Relaxed structures: CoAsO4

In CoAsO4, one As atom in 4 was replaced by Ge, Mo or Sn. All runs used one cell of 24 atoms, in which the atoms and the lattice relaxed.

CoAsO4 (Imma), relaxed in r2SCAN:
{"group": "Imma", "cell": {"a": 5.624, "b": 5.632, "c": 7.887}, "sites": [["As", "4d", 0.25, 0.25, 0.75], ["Co", "4b", 0, 0, 0.5], ["O", "8h", 0, 0.0254, 0.7417], ["O", "8i", 0.2249, 0.25, 0.5211]]}

CoAsO4 (Imma), relaxed in PBEsol:
{"group": "Imma", "cell": {"a": 5.617, "b": 5.664, "c": 7.911}, "sites": [["As", "4a", 0, 0, 0], ["Co", "4d", 0.25, 0.25, 0.75], ["O", "8h", 0, 0.0286, 0.7687], ["O", "8i", 0.2283, 0.25, 0.9899]]}

CoAsO4 (Imma), relaxed in r2SCAN+rVV10:
{"group": "Imma", "cell": {"a": 5.601, "b": 5.609, "c": 7.863}, "sites": [["As", "4a", 0, 0, 0], ["Co", "4d", 0.25, 0.25, 0.75], ["O", "8h", 0, 0.024, 0.7705], ["O", "8i", 0.226, 0.25, 0.992]]}

CoAsO4 (Imma), relaxed in HISS:
{"group": "Imma", "cell": {"a": 5.55, "b": 5.62, "c": 7.828}, "sites": [["As", "4d", 0.25, 0.25, 0.75], ["Co", "4b", 0, 0, 0.5], ["O", "8h", 0, 0.0311, 0.7418], ["O", "8i", 0.2247, 0.25, 0.524]]}

Ge substituting for As in CoAsO4 (Imma), 1 in 4, spin-polarized, relaxed in r2SCAN:
{"group": "P2/m", "cell": {"a": 5.63, "b": 5.596, "c": 7.946, "beta": 90.47}, "sites": [["As", "1d", 0.5, 0, 0], ["As", "1f", 0, 0.5, 0.5], ["As", "1h", 0.5, 0.5, 0.5], ["Co", "4o", 0.2528, 0.2489, 0.7496], ["Ge", "1a", 0, 0, 0], ["O", "2m", 0.0336, 0, 0.7657], ["O", "2m", 0.4756, 0, 0.7688], ["O", "2n", 0.0277, 0.5, 0.7281], ["O", "2n", 0.4785, 0.5, 0.7275], ["O", "4o", 0.2499, 0.275, 0.508], ["O", "4o", 0.258, 0.2263, 0.9883]]}

Ge substituting for As in CoAsO4 (Imma), 1 in 4, spin-polarized, relaxed in PBEsol:
{"group": "P2/m", "cell": {"a": 5.675, "b": 5.572, "c": 7.963, "beta": 90.45}, "sites": [["As", "1d", 0.5, 0, 0], ["As", "1f", 0, 0.5, 0.5], ["As", "1h", 0.5, 0.5, 0.5], ["Co", "4o", 0.2529, 0.2493, 0.7497], ["Ge", "1a", 0, 0, 0], ["O", "2m", 0.0344, 0, 0.7648], ["O", "2m", 0.4737, 0, 0.7673], ["O", "2n", 0.03, 0.5, 0.7303], ["O", "2n", 0.4766, 0.5, 0.7295], ["O", "4o", 0.2498, 0.2711, 0.5102], ["O", "4o", 0.2577, 0.2297, 0.9866]]}

Ge substituting for As in CoAsO4 (Imma), 1 in 4, spin-polarized, relaxed in r2SCAN+rVV10:
{"group": "P2/m", "cell": {"a": 5.613, "b": 5.567, "c": 7.917, "beta": 90.44}, "sites": [["As", "1d", 0.5, 0, 0], ["As", "1f", 0, 0.5, 0.5], ["As", "1h", 0.5, 0.5, 0.5], ["Co", "4o", 0.2527, 0.2489, 0.7497], ["Ge", "1a", 0, 0, 0], ["O", "2m", 0.0323, 0, 0.7651], ["O", "2m", 0.4766, 0, 0.7682], ["O", "2n", 0.0266, 0.5, 0.7288], ["O", "2n", 0.4793, 0.5, 0.7281], ["O", "4o", 0.2499, 0.2737, 0.5077], ["O", "4o", 0.2579, 0.2276, 0.9887]]}

Mo substituting for As in CoAsO4 (Imma), 1 in 4, spin-polarized, relaxed in r2SCAN:
{"group": "P2/m", "cell": {"a": 5.795, "b": 5.649, "c": 7.863, "beta": 90.77}, "sites": [["As", "1d", 0.5, 0, 0], ["As", "1f", 0, 0.5, 0.5], ["As", "1h", 0.5, 0.5, 0.5], ["Co", "4o", 0.2557, 0.2513, 0.7477], ["Mo", "1a", 0, 0, 0], ["O", "2m", 0.0333, 0, 0.7596], ["O", "2m", 0.4709, 0, 0.7668], ["O", "2n", 0.035, 0.5, 0.729], ["O", "2n", 0.4737, 0.5, 0.7296], ["O", "4o", 0.2507, 0.2778, 0.5061], ["O", "4o", 0.2677, 0.2258, 0.9921]]}

Mo substituting for As in CoAsO4 (Imma), 1 in 4, spin-polarized, relaxed in PBEsol:
{"group": "P2/m", "cell": {"a": 5.83, "b": 5.643, "c": 7.79, "beta": 90.4}, "sites": [["As", "1d", 0.5, 0, 0], ["As", "1f", 0, 0.5, 0.5], ["As", "1h", 0.5, 0.5, 0.5], ["Co", "4o", 0.2494, 0.2509, 0.2496], ["Mo", "1a", 0, 0, 0], ["O", "2m", 0.0315, 0, 0.2455], ["O", "2m", 0.4621, 0, 0.2376], ["O", "2n", 0.0332, 0.5, 0.2652], ["O", "2n", 0.4642, 0.5, 0.2652], ["O", "4o", 0.2505, 0.2747, 0.4921], ["O", "4o", 0.2645, 0.2267, 0.0035]]}

Mo substituting for As in CoAsO4 (Imma), 1 in 4, spin-polarized, relaxed in r2SCAN+rVV10:
{"group": "P2/m", "cell": {"a": 5.779, "b": 5.621, "c": 7.819, "beta": 90.62}, "sites": [["As", "1d", 0.5, 0, 0], ["As", "1f", 0, 0.5, 0.5], ["As", "1h", 0.5, 0.5, 0.5], ["Co", "4o", 0.255, 0.2512, 0.7481], ["Mo", "1a", 0, 0, 0], ["O", "2m", 0.0315, 0, 0.7581], ["O", "2m", 0.4712, 0, 0.7658], ["O", "2n", 0.0335, 0.5, 0.7302], ["O", "2n", 0.4738, 0.5, 0.7306], ["O", "4o", 0.2507, 0.2767, 0.5056], ["O", "4o", 0.2677, 0.2273, 0.9933]]}

Mo substituting for As in CoAsO4 (Imma), 1 in 4, spin-polarized, relaxed in HISS:
{"group": "P2/m", "cell": {"a": 5.72, "b": 5.638, "c": 7.844, "beta": 91.34}, "sites": [["As", "1d", 0.5, 0, 0], ["As", "1f", 0, 0.5, 0.5], ["As", "1h", 0.5, 0.5, 0.5], ["Co", "4o", 0.2585, 0.2514, 0.7467], ["Mo", "1a", 0, 0, 0], ["O", "2m", 0.0352, 0, 0.7633], ["O", "2m", 0.4732, 0, 0.7709], ["O", "2n", 0.0374, 0.5, 0.7247], ["O", "2n", 0.4766, 0.5, 0.7254], ["O", "4o", 0.2505, 0.2837, 0.506], ["O", "4o", 0.2687, 0.2225, 0.9892]]}

Mo substituting for As in CoAsO4 (Imma), 1 in 4, spin-polarized, relaxed in HSE06:
{"group": "P2/m", "cell": {"a": 5.756, "b": 5.661, "c": 7.863, "beta": 91.1}, "sites": [["As", "1d", 0.5, 0, 0], ["As", "1f", 0, 0.5, 0.5], ["As", "1h", 0.5, 0.5, 0.5], ["Co", "4o", 0.2573, 0.2515, 0.7471], ["Mo", "1a", 0, 0, 0], ["O", "2m", 0.034, 0, 0.7624], ["O", "2m", 0.4722, 0, 0.7692], ["O", "2n", 0.0363, 0.5, 0.7265], ["O", "2n", 0.4757, 0.5, 0.7272], ["O", "4o", 0.2505, 0.2814, 0.5059], ["O", "4o", 0.2677, 0.2237, 0.9904]]}

Sn substituting for As in CoAsO4 (Imma), 1 in 4, spin-polarized, relaxed in r2SCAN:
{"group": "P2/m", "cell": {"a": 5.808, "b": 5.594, "c": 8.049, "beta": 92.75}, "sites": [["As", "1d", 0.5, 0, 0], ["As", "1f", 0, 0.5, 0.5], ["As", "1h", 0.5, 0.5, 0.5], ["Co", "4o", 0.2646, 0.2506, 0.7437], ["O", "2m", 0.0549, 0, 0.7489], ["O", "2m", 0.4789, 0, 0.7694], ["O", "2n", 0.0418, 0.5, 0.7242], ["O", "2n", 0.487, 0.5, 0.7246], ["O", "4o", 0.2511, 0.2768, 0.5068], ["O", "4o", 0.2757, 0.2341, 0.9813], ["Sn", "1a", 0, 0, 0]]}

Sn substituting for As in CoAsO4 (Imma), 1 in 4, spin-polarized, relaxed in PBEsol (doubtful: it relaxed to a cell whose proportions differ from the given one's by over 8%):
{"group": "P2/m", "cell": {"a": 5.856, "b": 5.579, "c": 8.056, "beta": 92.65}, "sites": [["As", "1d", 0.5, 0, 0], ["As", "1f", 0, 0.5, 0.5], ["As", "1h", 0.5, 0.5, 0.5], ["Co", "4o", 0.2644, 0.2509, 0.7442], ["O", "2m", 0.0555, 0, 0.7476], ["O", "2m", 0.4774, 0, 0.768], ["O", "2n", 0.045, 0.5, 0.7268], ["O", "2n", 0.4838, 0.5, 0.727], ["O", "4o", 0.2513, 0.2731, 0.5087], ["O", "4o", 0.2756, 0.2371, 0.9797], ["Sn", "1a", 0, 0, 0]]}

Sn substituting for As in CoAsO4 (Imma), 1 in 4, spin-polarized, relaxed in r2SCAN+rVV10:
{"group": "P2/m", "cell": {"a": 5.789, "b": 5.565, "c": 8.019, "beta": 92.71}, "sites": [["As", "1d", 0.5, 0, 0], ["As", "1f", 0, 0.5, 0.5], ["As", "1h", 0.5, 0.5, 0.5], ["Co", "4o", 0.2645, 0.2511, 0.744], ["O", "2m", 0.0536, 0, 0.7483], ["O", "2m", 0.4796, 0, 0.7689], ["O", "2n", 0.0403, 0.5, 0.725], ["O", "2n", 0.4884, 0.5, 0.7253], ["O", "4o", 0.2511, 0.2757, 0.5065], ["O", "4o", 0.2757, 0.2356, 0.982], ["Sn", "1a", 0, 0, 0]]}
